Relaxed structures: V2CuPtPd12

In V2CuPtPd12, a fraction x of the V atoms was replaced by Ta. Every composition used one cell of 16 atoms with 2 of these sites, and the atoms and the lattice relaxed.

V2CuPtPd12 (I4/mmm), relaxed in r2SCAN:
{"group": "I4/mmm", "cell": {"a": 7.803, "c": 7.591}, "sites": [["Cu", "2a", 0, 0, 0], ["Pd", "8h", 0.2465, 0.2465, 0.5], ["Pd", "16n", 0, 0.2562, 0.2433], ["Pt", "2b", 0, 0, 0.5], ["V", "4c", 0, 0.5, 0]]}

V2CuPtPd12 (I4/mmm), relaxed in PBEsol:
{"group": "I4/mmm", "cell": {"a": 7.721, "c": 7.587}, "sites": [["Cu", "2a", 0, 0, 0], ["Pd", "8h", 0.2486, 0.2486, 0.5], ["Pd", "16n", 0, 0.2555, 0.2458], ["Pt", "2b", 0, 0, 0.5], ["V", "4c", 0, 0.5, 0]]}

V2CuPtPd12 (I4/mmm), relaxed in HSE06:
{"group": "I4/mmm", "cell": {"a": 7.846, "c": 7.5}, "sites": [["Cu", "2a", 0, 0, 0], ["Pd", "8h", 0.2418, 0.2418, 0.5], ["Pd", "16n", 0, 0.258, 0.2388], ["Pt", "2b", 0, 0, 0.5], ["V", "4c", 0, 0.5, 0]]}

TaVCuPtPd12 (Immm), relaxed in PBEsol:
{"group": "Immm", "cell": {"a": 7.651, "b": 7.737, "c": 7.778}, "sites": [["Cu", "2c", 0, 0, 0.5], ["Pd", "8l", 0, 0.2522, 0.2496], ["Pd", "8m", 0.2474, 0, 0.2459], ["Pd", "8n", 0.2445, 0.2539, 0.5], ["Pt", "2d", 0, 0.5, 0], ["Ta", "2a", 0, 0, 0], ["V", "2b", 0, 0.5, 0.5]]}

TaVCuPtPd12 (Immm), relaxed in HSE06:
{"group": "Immm", "cell": {"a": 7.582, "b": 7.842, "c": 7.916}, "sites": [["Cu", "2c", 0, 0, 0.5], ["Pd", "8l", 0, 0.2455, 0.2377], ["Pd", "8m", 0.2455, 0.5, 0.2583], ["Pd", "8n", 0.2335, 0.2546, 0.5], ["Pt", "2d", 0, 0.5, 0], ["Ta", "2a", 0, 0, 0], ["V", "2b", 0, 0.5, 0.5]]}

Ta2CuPtPd12 (I4/mmm), relaxed in PBEsol:
{"group": "I4/mmm", "cell": {"a": 7.799, "c": 7.695}, "sites": [["Cu", "2a", 0, 0, 0], ["Pd", "8h", 0.2489, 0.2489, 0.5], ["Pd", "16n", 0, 0.2525, 0.2464], ["Pt", "2b", 0, 0, 0.5], ["Ta", "4c", 0, 0.5, 0]]}

Ta2CuPtPd12 (I4/mmm), relaxed in HSE06:
{"group": "I4/mmm", "cell": {"a": 7.87, "c": 7.705}, "sites": [["Cu", "2a", 0, 0, 0], ["Pd", "8h", 0.247, 0.247, 0.5], ["Pd", "16n", 0, 0.2543, 0.245], ["Pt", "2b", 0, 0, 0.5], ["Ta", "4c", 0, 0.5, 0]]}
